Relaxed structures: VSn4S5Se5

One point defect at a time was put into VSn4S5Se5: Sn vacancy (site 3 of 4); Li interstitial. The perfect cell has 45 atoms. Its lattice was held, and the atoms relaxed.

VSn4S5Se5 (P3m1), spin-polarized, relaxed in rVV10:
{"group": "P3m1", "cell": {"a": 3.774, "c": 29.437}, "sites": [["S", "1b", "1/3", "2/3", 0.5561], ["S", "1b", "1/3", "2/3", 0.9406], ["S", "1c", "2/3", "1/3", 0.0413], ["S", "1c", "2/3", "1/3", 0.247], ["S", "1c", "2/3", "1/3", 0.8459], ["Se", "1b", "1/3", "2/3", 0.1403], ["Se", "1b", "1/3", "2/3", 0.3456], ["Se", "1b", "1/3", "2/3", 0.7576], ["Se", "1c", "2/3", "1/3", 0.4582], ["Se", "1c", "2/3", "1/3", 0.6631], ["Sn", "1a", 0, 0, 0.1963], ["Sn", "1a", 0, 0, 0.4019], ["Sn", "1a", 0, 0, 0.6068], ["Sn", "1a", 0, 0, 0.9908], ["V", "1a", 0, 0, 0.8084]]}

A neutral Sn vacancy (site 3 of 4) in VSn4S5Se5 (P3m1), 45-atom cell, spin-polarized, relaxed in rVV10:
{"group": "P31m", "cell": {"a": 6.536, "c": 29.437}, "sites": [["S", "3c", 0, 0.334, 0.0577], ["S", "3c", 0, 0.3352, 0.45], ["S", "3c", 0, 0.6651, 0.7471], ["S", "3c", 0, 0.6671, 0.9568], ["S", "3c", 0, 0.6726, 0.1555], ["Se", "3c", 0, 0.3112, 0.652], ["Se", "3c", 0, 0.3332, 0.8544], ["Se", "3c", 0, 0.3342, 0.2445], ["Se", "3c", 0, 0.6666, 0.3425], ["Se", "3c", 0, 0.6899, 0.5433], ["Sn", "1a", 0, 0, 0.0074], ["Sn", "1a", 0, 0, 0.3992], ["Sn", "1a", 0, 0, 0.7979], ["Sn", "2b", "1/3", "2/3", 0.0073], ["Sn", "2b", "1/3", "2/3", 0.3989], ["Sn", "2b", "1/3", "2/3", 0.5977], ["Sn", "2b", "1/3", "2/3", 0.7982], ["V", "1a", 0, 0, 0.1884], ["V", "2b", "1/3", "2/3", 0.1969]]}

A neutral Li interstitial in VSn4S5Se5 (P3m1), 45-atom cell, spin-polarized, relaxed in rVV10:
{"group": "P31m", "cell": {"a": 6.536, "c": 29.437}, "sites": [["Li", "1a", 0, 0, 0.9114], ["S", "3c", 0, 0.3327, 0.4446], ["S", "3c", 0, 0.3429, 0.0637], ["S", "3c", 0, 0.663, 0.748], ["S", "3c", 0, 0.6742, 0.1547], ["S", "3c", 0, 0.6748, 0.9621], ["Se", "3c", 0, 0.3327, 0.6526], ["Se", "3c", 0, 0.3342, 0.2434], ["Se", "3c", 0, 0.3344, 0.8557], ["Se", "3c", 0, 0.6658, 0.3379], ["Se", "3c", 0, 0.6662, 0.5402], ["Sn", "1a", 0, 0, 0.0191], ["Sn", "1a", 0, 0, 0.3935], ["Sn", "1a", 0, 0, 0.5961], ["Sn", "1a", 0, 0, 0.7969], ["Sn", "2b", "1/3", "2/3", 0.0121], ["Sn", "2b", "1/3", "2/3", 0.394], ["Sn", "2b", "1/3", "2/3", 0.5963], ["Sn", "2b", "1/3", "2/3", 0.7988], ["V", "1a", 0, 0, 0.1869], ["V", "2b", "1/3", "2/3", 0.1972]]}
